Relaxed structures: In4Ga3AlP8

One point defect at a time was put into In4Ga3AlP8: P vacancy (site 4 of 8); In-on-Ga antisite (site 2 of 3). The perfect cell has 32 atoms. Its lattice was held, and the atoms relaxed.

A neutral P vacancy (site 4 of 8) in In4Ga3AlP8 (Pm), 32-atom cell, relaxed in r2SCAN:
31
Lattice="0 -8.0065 0 -6.9444 -4.0033 0.0039 0.0073 4.0033 -13.2125" pbc="T T T"
In -4.657 -6.005 -13.173
In -1.212 -3.929 -13.166
In -4.684 -2.002 -13.166
In -1.212 -0.074 -13.166
P -4.569 -6.005 -10.6
P -1.121 -3.983 -10.59
P -4.616 -2.002 -10.573
P -1.121 -0.02 -10.59
Ga -5.75 -7.967 -9.821
Al -2.247 -6.005 -9.844
Ga -5.75 -4.042 -9.821
Al -2.277 -2.002 -9.825
P -2.119 -6.005 -7.46
P -5.756 -7.901 -7.431
P -5.756 -4.109 -7.431
P -2.173 -2.002 -7.439
Ga -1.041 -3.995 -6.689
In -4.621 -2.002 -6.671
Ga -1.041 -0.008 -6.689
In -4.434 -6.005 -6.216
P -1.084 -4.04 -4.302
P -1.084 0.037 -4.302
P -4.675 -2.002 -4.112
In -2.681 -6.005 -3.688
Ga -5.94 -8.22 -3.297
Ga -5.94 -3.789 -3.297
In -2.233 -2.002 -3.334
P -5.856 -8.023 -0.962
P -2.436 -6.005 -1.049
P -5.856 -3.987 -0.962
P -2.315 -2.002 -0.814

A neutral P vacancy (site 4 of 8) in In4Ga3AlP8 (Pm), 32-atom cell, relaxed in PBEsol:
31
Lattice="0 -7.9777 0 -6.9192 -3.9889 0.0016 0.0029 3.9889 -13.156" pbc="T T T"
In -4.641 -5.983 -13.128
In -1.204 -3.915 -13.108
In -4.667 -1.994 -13.102
In -1.204 -0.074 -13.108
P -4.561 -5.983 -10.566
P -1.119 -3.971 -10.544
P -4.608 -1.994 -10.525
P -1.119 -0.018 -10.544
Ga -5.734 -7.937 -9.782
Al -2.25 -5.983 -9.804
Ga -5.734 -4.029 -9.782
Al -2.276 -1.994 -9.789
P -5.742 -7.865 -7.397
P -2.135 -5.983 -7.418
P -5.742 -4.102 -7.397
P -2.175 -1.994 -7.406
Ga -1.051 -3.984 -6.665
In -4.614 -1.994 -6.653
Ga -1.051 -0.005 -6.665
In -4.438 -5.983 -6.163
P -1.085 -4.033 -4.284
P -1.085 0.044 -4.284
P -4.644 -1.994 -4.105
In -2.675 -5.983 -3.654
Ga -5.902 -8.176 -3.3
Ga -5.902 -3.79 -3.3
In -2.217 -1.994 -3.323
P -5.827 -7.989 -0.964
P -2.422 -5.983 -1.041
P -5.827 -3.978 -0.964
P -2.299 -1.994 -0.811

A neutral In-on-Ga antisite (site 2 of 3) in In4Ga3AlP8 (Pm), 32-atom cell, relaxed in r2SCAN:
32
Lattice="0 -8.0065 0 -6.9444 -4.0033 0.0039 0.0073 4.0033 -13.2125" pbc="T T T"
In -4.633 -6.034 -13.14
In -1.136 -4.003 -13.127
In -4.633 -1.973 -13.14
In -1.167 0 -13.104
P -4.621 -6.016 -10.578
P -1.157 -4.003 -10.58
P -4.621 -1.991 -10.578
P -1.17 0 -10.572
Ga -5.8 -4.003 -9.891
Ga -5.798 -8.006 -9.848
Al -2.299 -6.007 -9.839
Al -2.299 -2 -9.839
P -5.875 -8.007 -7.497
P -2.21 -6.012 -7.46
P -5.881 -4.003 -7.542
P -2.21 -1.994 -7.46
Ga -1.145 -4.003 -6.701
Ga -1.12 0 -6.669
In -4.626 -5.989 -6.647
In -4.626 -2.018 -6.647
P -1.148 -4.003 -4.344
P -1.039 0 -4.284
P -4.679 -5.913 -4.123
P -4.679 -2.094 -4.123
In -2.284 -6.006 -3.365
In -2.284 -2.001 -3.365
In -5.808 -8.007 -3.313
Ga -5.802 -4.003 -3.342
P -5.808 -4.003 -0.959
P -5.801 -8.007 -0.793
P -2.313 -6.007 -0.839
P -2.313 -1.999 -0.839

A neutral In-on-Ga antisite (site 2 of 3) in In4Ga3AlP8 (Pm), 32-atom cell, relaxed in PBEsol:
32
Lattice="0 -7.9777 0 -6.9192 -3.9889 0.0016 0.0029 3.9889 -13.156" pbc="T T T"
In -4.62 -6.012 -13.085
In -1.136 -3.989 -13.067
In -4.62 -1.965 -13.085
In -1.169 0 -13.049
P -4.61 -5.994 -10.537
P -1.154 -3.989 -10.534
P -4.61 -1.984 -10.537
P -1.167 0 -10.528
Ga -5.78 -3.989 -9.858
Ga -5.778 -7.978 -9.811
Al -2.297 -5.985 -9.802
Al -2.297 -1.993 -9.802
P -5.854 -7.978 -7.465
P -5.861 -3.989 -7.513
P -2.205 -5.991 -7.427
P -2.205 -1.986 -7.427
Ga -1.146 -3.989 -6.675
In -4.611 -5.966 -6.62
In -4.611 -2.011 -6.62
Ga -1.121 0 -6.641
P -1.145 -3.989 -4.324
P -1.037 0 -4.264
P -4.661 -5.893 -4.106
P -4.661 -2.085 -4.106
In -2.277 -5.985 -3.351
In -2.277 -1.992 -3.351
In -5.788 -7.978 -3.301
Ga -5.783 -3.989 -3.327
P -5.787 -3.989 -0.954
P -5.78 -7.978 -0.791
P -2.304 -5.987 -0.836
P -2.304 -1.991 -0.836
